Crystal record: HfInSe2 (R3m)

The starting structure is a calculated one from the Alexandria database (agm005111587).

VASP relaxed the cell in PBEsol, with PBE PAW potentials (Se, In_d, Hf_pv), a 450 eV cutoff, Gaussian smearing of 0.1 eV. That geometry also served for the hybrid HSE06 (VASP). A copy was also relaxed with the machine-learned potential SevenNet-l3i5.

Computing times, on virtual CPUs of a shared Intel Xeon server
Method | k-points | One run
PBEsol (VASP) | 11×11×11 | not given
r2SCAN (GPAW) | 11×11×11 | 12 min on 8 CPUs
r2SCAN-L (VASP) | 11×11×11 | not given
MS0 (VASP) | 11×11×11 | not given
HSE06 (VASP) | 10×10×10 | not given
SevenNet-l3i5 | n/a | under 1 s on 1 CPU
One run is the wall time to compute the 4-atom cell from scratch, at fixed geometry with those k-points, plus any analysis of its bands, orbitals and charges, which differs between methods. HSE06 (VASP) takes its exact exchange from every second k-point along each axis.

The Fermi velocity is from interpolated bands, which at times puts it 10 to 20% too low. HSE06 tends to make a metal's bands too wide and its moments too large, so a GGA is often nearer to measurement. The density of states is a broadened average over interpolated bands, and can be 20% or more from the value at the Fermi level itself.

Trigonal, R3m (No. 160, hexagonal axes), with a = 3.619 Å, c = 25.362 Å
Se 3a (0, 0, 0.5614), 3a (0, 0, 0.7652)
In 3a (0, 0, 0.9998)
Hf 3a (0, 0, 0.1634)

At 0 K, PBEsol finds no imaginary vibration at the zone centre, though SevenNet-l3i5 finds it unstable, with imaginary vibration at the zone centre (down to 30i cm⁻¹).

Formation energy (eV/atom): PBEsol gives −0.944, SevenNet-l3i5 gives −0.949
Volume per atom (Å³): PBEsol gives 23.97, SevenNet-l3i5 gives 25.21
Density of states at E_F (states/eV per atom): PBEsol gives 0.42, HSE06 gives 0.34
Highest phonon at Γ (cm⁻¹): PBEsol gives 225, SevenNet-l3i5 gives 209
Mean Fermi velocity (10⁵ m/s): PBEsol gives 5.0, HSE06 gives 6.0

It has no band gap in PBEsol. It has none in HSE06 either.